MnVN2Br2 (P-6m2)

MnVN2Br2 was modelled from FeVN2Br2 (P-6m2; itself made from MoS2 by substitution) by replacing Fe by Mn.

How was it computed?
We optimised the atoms and lattice with plane-wave rev-vdW-DF2 in VASP, keeping the symmetry.

Computing times, on virtual CPUs of a shared server
Method | k-points | One run
rev-vdW-DF2 (VASP) | 12×12×3 | 2 min on 6 CPUs
One run is the wall time to compute the 6-atom cell from scratch, at fixed geometry with those k-points, plus any analysis of its bands, orbitals and charges, which differs between methods.

The density of states is a broadened average over interpolated bands, and can be 20% or more from the value at the Fermi level itself. The formation energy's elemental references include the Br2 molecule and antiferromagnetic fcc Mn. The spins were started parallel, and another order may lie lower.

Where are the atoms?
The crystal is hexagonal (P-6m2). Its primitive cell in POSCAR format:
MnVN2Br2
1.0
3.315 0 0
-1.6575 2.8709 0
0 0 10.848
N V Mn Br
2 1 1 2
Direct
0.6667 0.3333 0.4329
0.6667 0.3333 0.5671
0.3333 0.6667 0.5
0.6667 0.3333 0
0.3333 0.6667 0.1629
0.3333 0.6667 0.8371

What does the calculation predict?
Property | rev-vdW-DF2
Formation energy (eV/atom) | −0.348
Spin moment per atom (μB) | 0.89
Volume per atom (Å³) | 17.21
Density of states at E_F (states/eV per atom) | 0.49

It has no band gap in rev-vdW-DF2, and the states at the Fermi level are mainly V d and Mn d.